Orthorhombic Co5Ti6 from first principles

This crystal was modelled from Co5Al6 (Immm) by replacing Al by Ti.

Method
Structure relaxed by r2SCAN in our DFT code. Relaxed separately: the hybrid HSE06 (our DFT code), PBEsol (our DFT code) and the machine-learned potential PET-OMat-S.

Computing times, on virtual CPUs of a shared AMD EPYC server
Method | k-points | One run
r2SCAN (our DFT code) | 8×8×8 | 2 min on 1 CPU
PBEsol (our DFT code) | 8×8×8 | 59 s on 1 CPU
TM (VASP) | 8×8×8 | not given
r2SCAN+rVV10 (our DFT code) | 8×8×8 | 67 s on 1 CPU
HSEsol (our DFT code) | 8×8×8 | 58 s on 16 CPUs
HSE06 (our DFT code) | 8×8×8 | 62 s on 16 CPUs
PET-OMat-S | n/a | under 1 s on 1 CPU
One run is the wall time to compute the 11-atom cell from scratch, at fixed geometry with those k-points, plus any analysis of its bands, orbitals and charges, which differs between methods.

The properties listed below are for a state with no moment on Co. HSE06 tends to make a metal's bands too wide and its moments too large, so a GGA is often nearer to measurement. The density of states is a broadened average over interpolated bands, and can be 20% or more from the value at the Fermi level itself.

Structure
The crystal is orthorhombic, Immm (No. 71), with a = 4.071 Å, b = 5.992 Å, c = 12.269 Å. Its sites are Ti 4h (0, 0.238, 1/2), 8l (0, 0.259, 0.1620); Co 2a (0, 0, 0), 4i (0, 0, 0.3200), 4j (1/2, 0, 0.1612).

Properties
Formation energy (eV/atom): r2SCAN gives −0.225, HSE06 gives −0.058, PBEsol gives −0.336, PET-OMat-S gives −0.325
Volume per atom (Å³): r2SCAN gives 13.60, HSE06 gives 13.47, PBEsol gives 13.35, PET-OMat-S gives 13.88
Bulk modulus (GPa): r2SCAN gives 170, PBEsol gives 172, PET-OMat-S gives 150
Density of states within 0.4 eV of E_F (states/eV per atom): r2SCAN gives 1.14, HSE06 gives 0.71, PBEsol gives 1.19
Shear modulus (GPa): r2SCAN gives 57, PBEsol gives 52, PET-OMat-S gives 49
Debye temperature from elasticity (K): r2SCAN gives 415, PBEsol gives 396, PET-OMat-S gives 386
Highest phonon at Γ (cm⁻¹): PBEsol gives 315, PET-OMat-S gives 311

It has no band gap in r2SCAN, and the states at the Fermi level are mainly Ti d and Co d. It has none in HSEsol or HSE06 either.

Stability
At 0 K, PBEsol finds no imaginary vibration at the zone centre.